Relaxed structures: HfCl4

A uniaxial stress strained HfCl4 along [001]. Positive strain is tensile. The atoms and the rest of the lattice relaxed, so that the only stress is the imposed one.

HfCl4 (P2/c), relaxed in PBE+D3(BJ) (GPAW):
{"group": "P2/c", "cell": {"a": 6.288, "b": 7.34, "c": 6.176, "beta": 108.8}, "sites": [["Cl", "4g", 0.2432, 0.1342, 0.0172], ["Cl", "4g", 0.2705, 0.3907, 0.5043], ["Hf", "2f", 0.5, 0.3357, 0.25]]}

HfCl4 (P2/c), -1% uniaxial strain along [001], relaxed in PBE+D3(BJ) (GPAW):
{"group": "P2/c", "cell": {"a": 6.273, "b": 7.376, "c": 6.114, "beta": 108.28}, "sites": [["Cl", "4g", 0.2438, 0.1346, 0.0164], ["Cl", "4g", 0.2696, 0.3917, 0.5066], ["Hf", "2f", 0.5, 0.3349, 0.25]]}

HfCl4 (P2/c), -0.5% uniaxial strain along [001], relaxed in PBE+D3(BJ) (GPAW):
{"group": "P2/c", "cell": {"a": 6.28, "b": 7.358, "c": 6.145, "beta": 108.53}, "sites": [["Cl", "4g", 0.2435, 0.1344, 0.0168], ["Cl", "4g", 0.27, 0.3912, 0.5055], ["Hf", "2f", 0.5, 0.3353, 0.25]]}

HfCl4 (P2/c), +0.5% uniaxial strain along [001], relaxed in PBE+D3(BJ) (GPAW):
{"group": "P2/c", "cell": {"a": 6.296, "b": 7.322, "c": 6.207, "beta": 109.05}, "sites": [["Cl", "4g", 0.2428, 0.134, 0.0176], ["Cl", "4g", 0.2709, 0.3902, 0.5031], ["Hf", "2f", 0.5, 0.3361, 0.25]]}

HfCl4 (P2/c), +1% uniaxial strain along [001], relaxed in PBE+D3(BJ) (GPAW):
{"group": "P2/c", "cell": {"a": 6.309, "b": 7.304, "c": 6.238, "beta": 109.42}, "sites": [["Cl", "4g", 0.2425, 0.1338, 0.0175], ["Cl", "4g", 0.2714, 0.3897, 0.5015], ["Hf", "2f", 0.5, 0.3365, 0.25]]}

HfCl4 (P2/c), +1% uniaxial strain along [001], other dimensions held, relaxed in PBE+D3(BJ) (GPAW):
{"group": "P2/c", "cell": {"a": 6.295, "b": 7.34, "c": 6.238, "beta": 108.99}, "sites": [["Cl", "4g", 0.2429, 0.135, 0.0195], ["Cl", "4g", 0.2715, 0.3903, 0.5031], ["Hf", "2f", 0.5, 0.3369, 0.25]]}
